Relaxed structures: HfZrCu6

In HfZrCu6, one Cu atom in 24 (site 3 of 4) was replaced by Fe or Au. All runs used one cell of 32 atoms, in which the atoms and the lattice relaxed.

HfZrCu6 (Pmm2), relaxed in r2SCAN+rVV10:
{"group": "Pmm2", "cell": {"a": 4.392, "b": 5.614, "c": 4.5}, "sites": [["Cu", "1b", 0, 0.5, 0.9555], ["Cu", "1c", 0.5, 0, 0.3474], ["Cu", "2g", 0, 0.2542, 0.4943], ["Cu", "2h", 0.5, 0.238, 0.8159], ["Hf", "1a", 0, 0, 0.9987], ["Zr", "1d", 0.5, 0.5, 0.3114]]}

HfZrCu6 (Pmm2), relaxed in HSEsol:
{"group": "Pmm2", "cell": {"a": 4.42, "b": 5.635, "c": 4.468}, "sites": [["Cu", "1b", 0, 0.5, 0.961], ["Cu", "1c", 0.5, 0, 0.3443], ["Cu", "2g", 0, 0.2597, 0.4936], ["Cu", "2h", 0.5, 0.2357, 0.816], ["Hf", "1a", 0, 0, 0.9973], ["Zr", "1d", 0.5, 0.5, 0.3117]]}

HfZrCu6 (Pmm2), relaxed in HSE06:
{"group": "Pmm2", "cell": {"a": 4.47, "b": 5.693, "c": 4.527}, "sites": [["Cu", "1b", 0, 0.5, 0.9615], ["Cu", "1c", 0.5, 0, 0.3438], ["Cu", "2g", 0, 0.2593, 0.4938], ["Cu", "2h", 0.5, 0.2362, 0.8158], ["Hf", "1a", 0, 0, 0.998], ["Zr", "1d", 0.5, 0.5, 0.311]]}

Fe substituting for Cu (site 3 of 4) in HfZrCu6 (Pmm2), 1 in 24, relaxed in r2SCAN:
32
Lattice="-4.3975 5.5833 4.5466 -4.3975 -5.5833 -4.5466 4.3975 -5.593 4.5588" pbc="T T T"
Cu -4.397 -4.164 -2.282
Cu -2.193 -4.166 -0.866
Cu -2.214 -6.837 -0.846
Cu -6.604 -1.412 -0.817
Cu -2.191 -1.412 -0.817
Cu -4.397 -2.77 -0.211
Hf -4.397 -5.54 0.06
Zr -2.176 -8.377 1.35
Zr -6.488 -2.859 1.499
Zr -2.307 -2.859 1.499
Cu -2.19 -5.631 1.605
Cu -6.595 0.017 1.575
Cu -2.2 0.017 1.575
Fe -4.397 -4.304 2.244
Cu -4.397 -1.353 2.248
Cu 0 -1.416 2.246
Cu 0 -6.991 2.254
Cu 0 -4.177 2.254
Cu -4.397 1.482 2.263
Cu -2.189 -4.327 3.725
Cu 2.189 -4.327 3.725
Cu -2.184 -1.254 3.701
Cu -2.205 1.417 3.68
Cu -4.397 -2.809 4.235
Cu 0 -2.789 4.326
Cu -4.397 2.786 4.438
Hf -4.397 0.005 4.546
Hf -4.397 -5.57 4.551
Hf 0 -5.584 4.559
Zr -2.221 -2.793 5.896
Cu -2.208 -0.047 6.151
Cu 0 -1.448 6.825

Fe substituting for Cu (site 3 of 4) in HfZrCu6 (Pmm2), 1 in 24, relaxed in PBEsol:
32
Lattice="-4.3792 5.5371 4.519 -4.3792 -5.5371 -4.519 4.3792 -5.5542 4.5402" pbc="T T T"
Cu -4.379 -4.136 -2.275
Cu -2.182 -4.152 -0.857
Cu -2.206 -6.813 -0.831
Cu -6.576 -1.39 -0.81
Cu -2.183 -1.39 -0.81
Cu -4.379 -2.748 -0.21
Hf -4.379 -5.491 0.062
Zr -2.168 -8.316 1.374
Zr -6.466 -2.84 1.478
Zr -2.292 -2.84 1.478
Cu -2.179 -5.585 1.598
Cu -6.565 0.007 1.558
Cu -2.193 0.007 1.558
Cu 0 -6.937 2.24
Fe -4.379 -4.26 2.241
Cu 0 -4.133 2.243
Cu -4.379 -1.359 2.233
Cu 0 -1.409 2.234
Cu -4.379 1.462 2.244
Cu -2.18 -4.27 3.712
Cu 2.18 -4.27 3.712
Cu -2.174 -1.275 3.688
Cu -2.197 1.385 3.662
Cu -4.379 -2.786 4.246
Cu 0 -2.767 4.329
Cu -4.379 2.764 4.408
Hf -4.379 -5.532 4.523
Hf 0 -5.543 4.532
Hf -4.379 0.002 4.518
Zr -2.211 -2.779 5.893
Cu -2.2 -0.048 6.117
Cu 0 -1.435 6.782

Fe substituting for Cu (site 3 of 4) in HfZrCu6 (Pmm2), 1 in 24, relaxed in r2SCAN+rVV10:
32
Lattice="-4.3794 5.5581 4.5301 -4.3794 -5.5581 -4.5301 4.3794 -5.5696 4.5445" pbc="T T T"
Cu -4.379 -4.153 -2.274
Cu -2.184 -4.157 -0.861
Cu -2.205 -6.822 -0.84
Cu -6.577 -1.398 -0.814
Cu -2.182 -1.398 -0.814
Cu -4.379 -2.758 -0.217
Hf -4.379 -5.517 0.06
Zr -2.168 -8.34 1.359
Zr -6.467 -2.845 1.485
Zr -2.292 -2.845 1.485
Cu -2.181 -5.603 1.603
Cu -6.567 0.013 1.57
Cu -2.191 0.013 1.57
Cu 0 -6.956 2.247
Fe -4.379 -4.277 2.238
Cu 0 -4.157 2.245
Cu -4.379 -1.351 2.239
Cu 0 -1.41 2.238
Cu -4.379 1.466 2.253
Cu -2.18 -4.294 3.715
Cu 2.18 -4.294 3.715
Cu -2.175 -1.264 3.69
Cu -2.196 1.401 3.669
Cu -4.379 -2.796 4.23
Cu 0 -2.778 4.316
Cu -4.379 2.773 4.413
Hf 0 -5.558 4.541
Hf -4.379 -5.548 4.534
Hf -4.379 0.003 4.529
Zr -2.212 -2.782 5.889
Cu -2.199 -0.045 6.133
Cu 0 -1.439 6.8

Fe substituting for Cu (site 3 of 4) in HfZrCu6 (Pmm2), 1 in 24, relaxed in HSEsol:
32
Lattice="-4.4099 5.5822 4.5044 -4.4099 -5.5822 -4.5044 4.4099 -5.5823 4.5048" pbc="T T T"
Cu -4.41 -4.106 -2.267
Cu -2.203 -4.132 -0.859
Cu -2.219 -6.785 -0.846
Cu -6.627 -1.426 -0.8
Cu -2.192 -1.426 -0.8
Cu -4.41 -2.762 -0.161
Hf -4.41 -5.53 0.046
Hf -4.41 -0.002 -0.001
Zr -2.187 -8.361 1.302
Zr -6.494 -2.866 1.524
Zr -2.326 -2.866 1.524
Cu -6.613 0.027 1.55
Cu -2.207 0.027 1.55
Cu -2.194 -5.626 1.556
Cu 0 -7.013 2.215
Fe -4.41 -4.298 2.196
Cu 0 -4.182 2.22
Cu -4.41 -1.384 2.215
Cu 0 -1.439 2.216
Cu -4.41 1.53 2.234
Cu -2.207 1.45 3.645
Cu -2.192 -4.369 3.686
Cu 2.192 -4.369 3.686
Cu -2.191 -1.202 3.658
Cu -4.41 -2.813 4.194
Cu 0 -2.791 4.28
Cu -4.41 2.786 4.435
Hf -4.41 -5.54 4.492
Hf -4.41 0.011 4.473
Zr -2.223 -2.779 5.806
Cu -2.216 -0.044 6.06
Cu 0 -1.457 6.75

Fe substituting for Cu (site 3 of 4) in HfZrCu6 (Pmm2), 1 in 24, relaxed in HSE06:
32
Lattice="-4.459 5.6446 4.5588 -4.459 -5.6446 -4.5588 4.459 -5.6443 4.5586" pbc="T T T"
Cu -4.459 -4.159 -2.294
Cu -2.243 -6.868 -0.856
Cu -2.227 -4.185 -0.87
Cu -6.701 -1.439 -0.808
Cu -2.217 -1.439 -0.808
Cu -4.459 -2.792 -0.163
Hf -4.459 -5.592 0.054
Zr -2.209 -8.456 1.319
Zr -6.561 -2.899 1.536
Zr -2.357 -2.899 1.536
Cu -2.22 -5.688 1.574
Cu -6.688 0.025 1.563
Cu -2.23 0.025 1.563
Cu 0 -7.092 2.242
Fe -4.459 -4.337 2.22
Cu 0 -4.222 2.246
Cu 0 -1.455 2.241
Cu -4.459 -1.394 2.24
Cu -4.459 1.541 2.261
Cu -2.216 -4.406 3.73
Cu 2.216 -4.406 3.73
Cu -2.216 -1.223 3.703
Cu -2.232 1.459 3.689
Cu -4.459 -2.842 4.245
Cu 0 -2.821 4.337
Hf -4.459 -5.596 4.541
Hf -4.459 0.008 4.533
Cu -4.459 2.816 4.492
Hf 0 -5.642 4.556
Zr -2.25 -2.811 5.878
Cu -2.239 -0.043 6.133
Cu 0 -1.477 6.832

Au substituting for Cu (site 3 of 4) in HfZrCu6 (Pmm2), 1 in 24, relaxed in r2SCAN:
32
Lattice="-4.442 5.6695 4.5386 -4.442 -5.6695 -4.5386 4.442 -5.652 4.517" pbc="T T T"
Cu -4.442 -4.175 -2.294
Cu -2.218 -7.124 -0.851
Cu -2.219 -4.417 -0.853
Cu -6.668 -1.189 -0.855
Cu -2.216 -1.189 -0.855
Cu -4.442 -2.799 -0.276
Hf -4.442 -0.012 0.036
Hf 0 -0.025 0.099
Zr -2.189 -2.807 1.289
Cu -2.175 -5.641 1.495
Cu -6.654 -0.027 1.594
Cu -2.23 -0.027 1.594
Cu 0 -7.015 2.225
Au -4.442 -4.231 2.236
Cu 0 -4.23 2.232
Cu -4.442 1.43 2.231
Cu 0 -1.581 2.258
Cu -4.442 -1.508 2.254
Cu -2.174 -4.23 3.714
Cu 2.174 -4.23 3.714
Cu -2.224 -1.454 3.688
Cu -2.223 1.253 3.686
Cu -4.442 2.853 4.244
Cu 0 -2.849 4.405
Hf 0 -0.036 4.434
Cu -4.442 -2.787 4.476
Hf -4.442 -0.001 4.475
Zr -2.253 2.862 5.828
Zr -2.207 -2.803 6.032
Zr 2.207 -2.803 6.032
Cu -2.267 0.028 6.033
Cu 0 -1.346 6.762

Au substituting for Cu (site 3 of 4) in HfZrCu6 (Pmm2), 1 in 24, relaxed in PBEsol:
32
Lattice="-4.4206 5.6305 4.5141 -4.4206 -5.6305 -4.5141 4.4206 -5.6141 4.494" pbc="T T T"
Cu -4.421 -4.133 -2.285
Cu -2.207 -7.06 -0.843
Cu -2.208 -4.355 -0.843
Cu -6.635 -1.214 -0.845
Cu -2.206 -1.214 -0.845
Cu -4.421 -2.781 -0.25
Hf -4.421 -0.011 0.028
Hf 0 -0.025 0.092
Zr -2.178 -2.789 1.31
Cu -2.166 -5.609 1.486
Cu -6.622 -0.019 1.582
Cu -2.219 -0.019 1.582
Cu 0 -6.981 2.208
Au -4.421 -4.211 2.218
Cu 0 -4.205 2.214
Cu 0 -1.562 2.24
Cu -4.421 -1.495 2.235
Cu -4.421 1.435 2.215
Cu -2.168 -4.219 3.696
Cu 2.168 -4.219 3.696
Cu -2.214 -1.43 3.672
Cu -2.212 1.275 3.671
Cu -4.421 2.832 4.245
Cu -4.421 -2.77 4.444
Cu 0 -2.83 4.377
Hf -4.421 -0.001 4.445
Hf 0 -0.034 4.403
Zr -2.243 2.842 5.824
Zr -2.197 -2.785 5.985
Zr 2.197 -2.785 5.985
Cu -2.254 0.022 6
Cu 0 -1.35 6.722

Au substituting for Cu (site 3 of 4) in HfZrCu6 (Pmm2), 1 in 24, relaxed in r2SCAN+rVV10:
32
Lattice="-4.423 5.6458 4.5246 -4.423 -5.6458 -4.5246 4.423 -5.6272 4.5017" pbc="T T T"
Cu -4.423 -4.16 -2.289
Cu -6.64 -1.194 -0.852
Cu -2.206 -1.194 -0.852
Cu -2.208 -7.09 -0.848
Cu -2.21 -4.388 -0.848
Cu -4.423 -2.789 -0.273
Hf -4.423 -0.013 0.033
Hf 0 -0.025 0.097
Zr -2.178 -2.794 1.291
Cu -2.166 -5.618 1.492
Cu -6.626 -0.024 1.591
Cu -2.22 -0.024 1.591
Cu 0 -6.987 2.215
Au -4.423 -4.214 2.226
Cu 0 -4.214 2.224
Cu 0 -1.566 2.25
Cu -4.423 -1.497 2.245
Cu -4.423 1.421 2.222
Cu -2.166 -4.215 3.702
Cu 2.166 -4.215 3.702
Cu -2.215 -1.445 3.677
Cu -2.213 1.258 3.677
Cu -4.423 2.84 4.23
Cu 0 -2.837 4.385
Hf 0 -0.035 4.419
Cu -4.423 -2.776 4.456
Hf -4.423 -0.001 4.46
Zr -2.245 2.852 5.816
Zr -2.197 -2.79 6.009
Zr 2.197 -2.79 6.009
Cu -2.257 0.028 6.017
Cu 0 -1.34 6.739

Au substituting for Cu (site 3 of 4) in HfZrCu6 (Pmm2), 1 in 24, relaxed in HSEsol:
32
Lattice="-4.4452 5.6615 4.4945 -4.4452 -5.6615 -4.4945 4.4452 -5.6453 4.4748" pbc="T T T"
Cu -4.445 -4.113 -2.271
Cu -2.223 -7.095 -0.844
Cu -2.216 -4.397 -0.847
Cu -6.671 -1.195 -0.839
Cu -2.22 -1.195 -0.839
Cu -4.445 -2.79 -0.236
Hf -4.445 -0.004 0.038
Hf 0 -0.028 0.11
Zr -2.2 -2.81 1.296
Zr -2.236 -8.458 1.471
Cu -2.181 -5.638 1.47
Cu -6.656 -0.021 1.573
Cu -2.234 -0.021 1.573
Cu 0 -7.024 2.204
Au -4.445 -4.245 2.21
Cu 0 -4.226 2.202
Cu 0 -1.616 2.23
Cu -4.445 -1.542 2.22
Cu -4.445 1.478 2.208
Cu -2.229 1.264 3.647
Cu -2.185 -4.248 3.679
Cu 2.185 -4.248 3.679
Cu -2.222 -1.433 3.65
Cu -4.445 2.849 4.24
Cu -4.445 -2.785 4.426
Cu 0 -2.844 4.374
Hf -4.445 -0.01 4.412
Hf 0 -0.029 4.369
Zr -2.245 2.852 5.79
Zr -2.209 -2.796 5.966
Cu -2.265 0.023 5.964
Cu 0 -1.356 6.698

Au substituting for Cu (site 3 of 4) in HfZrCu6 (Pmm2), 1 in 24, relaxed in HSE06:
32
Lattice="-4.4978 5.7271 4.5472 -4.4978 -5.7271 -4.5472 4.4978 -5.709 4.5252" pbc="T T T"
Cu -4.498 -4.15 -2.301
Cu -2.251 -7.148 -0.855
Cu -2.243 -4.404 -0.854
Cu -6.747 -1.248 -0.845
Cu -2.249 -1.248 -0.845
Cu -4.498 -2.821 -0.228
Hf -4.498 -0.005 0.054
Hf 0 -0.029 0.111
Zr -2.228 -2.844 1.342
Zr -2.255 -8.555 1.453
Cu -2.206 -5.711 1.479
Cu -6.735 -0.01 1.596
Cu -2.261 -0.01 1.596
Cu 0 -7.1 2.224
Au -4.498 -4.311 2.233
Cu 0 -4.288 2.223
Cu -4.498 -1.565 2.246
Cu -4.498 1.535 2.233
Cu 0 -1.625 2.253
Cu -2.211 -4.334 3.719
Cu 2.211 -4.334 3.719
Cu -2.246 -1.421 3.692
Cu -2.255 1.323 3.693
Cu -4.498 2.884 4.319
Cu 0 -2.879 4.406
Hf -4.498 -0.003 4.449
Hf 0 -0.021 4.419
Cu -4.498 -2.817 4.459
Zr -2.269 2.883 5.889
Zr -2.242 -2.828 6.001
Cu -2.292 0.016 6.026
Cu 0 -1.392 6.773
